Relaxed structures: TiPt

In TiPt, a fraction x of the Pt atoms was replaced by Pd. Every composition used one cell of 8 atoms with 4 of these sites, and the atoms and the lattice relaxed.

Ti4PdPt3 (Fmm2), relaxed in PBEsol (VASP):
{"group": "Fmm2", "cell": {"a": 5.487, "b": 9.132, "c": 9.633}, "sites": [["Pd", "4a", 0, 0, 0.4655], ["Pt", "4a", 0, 0, 0.9713], ["Pt", "8c", 0, 0.2481, 0.7813], ["Ti", "8b", 0.25, 0.25, 0.0263], ["Ti", "8d", 0.2487, 0, 0.2239]]}

Ti2PdPt (C2/m), relaxed in PBEsol (VASP):
{"group": "C2/m", "cell": {"a": 9.108, "b": 5.498, "c": 6.611, "beta": 133.23}, "sites": [["Pd", "4i", 0.2167, 0.5, 0.6806], ["Pt", "4i", 0.2189, 0, 0.6939], ["Ti", "8j", 0.0246, 0.2511, 0.801]]}

Ti4Pd3Pt (Fmm2), relaxed in PBEsol (VASP):
{"group": "Fmm2", "cell": {"a": 5.501, "b": 9.085, "c": 9.649}, "sites": [["Pd", "4a", 0, 0, 0.9652], ["Pd", "8c", 0, 0.2474, 0.2821], ["Pt", "4a", 0, 0, 0.4727], ["Ti", "8b", 0.25, 0.25, 0.0245], ["Ti", "8d", 0.2492, 0, 0.7246]]}
